Relaxed structures: MgY3O

In MgY3O, every Y atom was replaced by In, Gd or Lu. Each began in the structure of MgY3O, and the atoms and the lattice relaxed within its symmetry.

MgY3O (Pm-3m), relaxed in N12 (VASP):
{"group": "Pm-3m", "cell": {"a": 4.782}, "sites": [["Mg", "1a", 0, 0, 0], ["O", "1b", 0.5, 0.5, 0.5], ["Y", "3c", 0, 0.5, 0.5]]}

MgY3O (Pm-3m), relaxed in rev-vdW-DF2 (VASP):
{"group": "Pm-3m", "cell": {"a": 4.802}, "sites": [["Mg", "1a", 0, 0, 0], ["O", "1b", 0.5, 0.5, 0.5], ["Y", "3c", 0, 0.5, 0.5]]}

MgIn3O (Pm-3m), unstable to distortion according to a learned potential, relaxed in PBEsol (our DFT code):
{"group": "Pm-3m", "cell": {"a": 4.783}, "sites": [["In", "3c", 0, 0.5, 0.5], ["Mg", "1a", 0, 0, 0], ["O", "1b", 0.5, 0.5, 0.5]]}

MgIn3O (Pm-3m), unstable to distortion according to a learned potential, relaxed in N12 (VASP):
{"group": "Pm-3m", "cell": {"a": 4.77}, "sites": [["In", "3c", 0, 0.5, 0.5], ["Mg", "1a", 0, 0, 0], ["O", "1b", 0.5, 0.5, 0.5]]}

MgIn3O (Pm-3m), unstable to distortion according to a learned potential, relaxed in HSE06 (our DFT code):
{"group": "Pm-3m", "cell": {"a": 4.825}, "sites": [["In", "3c", 0, 0.5, 0.5], ["Mg", "1a", 0, 0, 0], ["O", "1b", 0.5, 0.5, 0.5]]}

MgGd3O (Pm-3m), spin-polarized, not the ground state, relaxed in N12 (VASP):
{"group": "Pm-3m", "cell": {"a": 4.895}, "sites": [["Gd", "3c", 0, 0.5, 0.5], ["Mg", "1a", 0, 0, 0], ["O", "1b", 0.5, 0.5, 0.5]]}

MgGd3O (Pm-3m), spin-polarized, not the ground state, relaxed in r2SCAN (our DFT code):
{"group": "Pm-3m", "cell": {"a": 4.892}, "sites": [["Gd", "3c", 0, 0.5, 0.5], ["Mg", "1a", 0, 0, 0], ["O", "1b", 0.5, 0.5, 0.5]]}

MgGd3O (Pm-3m), spin-polarized, not the ground state, relaxed in HSE06 (our DFT code):
{"group": "Pm-3m", "cell": {"a": 4.904}, "sites": [["Gd", "3c", 0, 0.5, 0.5], ["Mg", "1a", 0, 0, 0], ["O", "1b", 0.5, 0.5, 0.5]]}

MgLu3O (Pm-3m), relaxed in N12 (VASP):
{"group": "Pm-3m", "cell": {"a": 4.682}, "sites": [["Lu", "3c", 0, 0.5, 0.5], ["Mg", "1a", 0, 0, 0], ["O", "1b", 0.5, 0.5, 0.5]]}

MgLu3O (Pm-3m), relaxed in rev-vdW-DF2 (VASP):
{"group": "Pm-3m", "cell": {"a": 4.68}, "sites": [["Lu", "3c", 0, 0.5, 0.5], ["Mg", "1a", 0, 0, 0], ["O", "1b", 0.5, 0.5, 0.5]]}

MgIn3O (Pm-3m), held on the lattice of MgY3O, relaxed in PBEsol (our DFT code):
{"group": "Pm-3m", "cell": {"a": 4.777}, "sites": [["In", "3c", 0, 0.5, 0.5], ["Mg", "1a", 0, 0, 0], ["O", "1b", 0.5, 0.5, 0.5]]}

MgIn3O (Pm-3m), held on the lattice of MgY3O, relaxed in N12 (VASP):
{"group": "Pm-3m", "cell": {"a": 4.782}, "sites": [["In", "3c", 0, 0.5, 0.5], ["Mg", "1a", 0, 0, 0], ["O", "1b", 0.5, 0.5, 0.5]]}

MgIn3O (Pm-3m), held on the lattice of MgY3O, relaxed in r2SCAN (our DFT code):
{"group": "Pm-3m", "cell": {"a": 4.835}, "sites": [["In", "3c", 0, 0.5, 0.5], ["Mg", "1a", 0, 0, 0], ["O", "1b", 0.5, 0.5, 0.5]]}

MgIn3O (Pm-3m), held on the lattice of MgY3O, relaxed in HSE06 (our DFT code):
{"group": "Pm-3m", "cell": {"a": 4.831}, "sites": [["In", "3c", 0, 0.5, 0.5], ["Mg", "1a", 0, 0, 0], ["O", "1b", 0.5, 0.5, 0.5]]}
